Relaxed structures: Ag2O

In Ag2O, every Ag atom was replaced by Li, In or Hg. Each began in the structure of Ag2O, and the atoms and the lattice relaxed within its symmetry.

Ag2O (Pn-3m), relaxed in PBE+D3(BJ) (GPAW):
{"group": "Pn-3m", "origin": 2, "cell": {"a": 4.754}, "sites": [["Ag", "4c", 0, 0, 0.5], ["O", "2a", 0.25, 0.25, 0.25]]}

Li2O (Pn-3m), unstable to distortion according to a learned potential, relaxed in PBE+D3(BJ) (GPAW):
{"group": "Pn-3m", "origin": 2, "cell": {"a": 4.161}, "sites": [["Li", "4c", 0, 0, 0.5], ["O", "2a", 0.25, 0.25, 0.25]]}

In2O (Pn-3m), unstable to distortion according to a learned potential, relaxed in PBEsol (VASP):
{"group": "Pn-3m", "origin": 2, "cell": {"a": 5.028}, "sites": [["In", "4c", 0, 0, 0.5], ["O", "2a", 0.25, 0.25, 0.25]]}

In2O (Pn-3m), unstable to distortion according to a learned potential, relaxed in PBE+D3(BJ) (GPAW):
{"group": "Pn-3m", "origin": 2, "cell": {"a": 5.057}, "sites": [["In", "4c", 0, 0, 0.5], ["O", "2a", 0.25, 0.25, 0.25]]}

Hg2O (Pn-3m), unstable to distortion according to a learned potential, relaxed in PBEsol (VASP):
{"group": "Pn-3m", "origin": 2, "cell": {"a": 5.15}, "sites": [["Hg", "4c", 0, 0, 0.5], ["O", "2a", 0.25, 0.25, 0.25]]}

Hg2O (Pn-3m), unstable to distortion according to a learned potential, relaxed in PBE+D3(BJ) (GPAW):
{"group": "Pn-3m", "origin": 2, "cell": {"a": 5.208}, "sites": [["Hg", "4c", 0, 0, 0.5], ["O", "2a", 0.25, 0.25, 0.25]]}

Hg2O (Pn-3m), held on the lattice of Ag2O, relaxed in PBEsol (VASP):
{"group": "Pn-3m", "origin": 2, "cell": {"a": 4.703}, "sites": [["Hg", "4c", 0, 0, 0.5], ["O", "2a", 0.25, 0.25, 0.25]]}

Hg2O (Pn-3m), held on the lattice of Ag2O, relaxed in PBE+D3(BJ) (GPAW):
{"group": "Pn-3m", "origin": 2, "cell": {"a": 4.755}, "sites": [["Hg", "4c", 0, 0, 0.5], ["O", "2a", 0.25, 0.25, 0.25]]}

Hg2O (Pn-3m), held on the lattice of Ag2O, relaxed in r2SCAN (VASP):
{"group": "Pn-3m", "origin": 2, "cell": {"a": 4.753}, "sites": [["Hg", "4c", 0, 0, 0.5], ["O", "2a", 0.25, 0.25, 0.25]]}
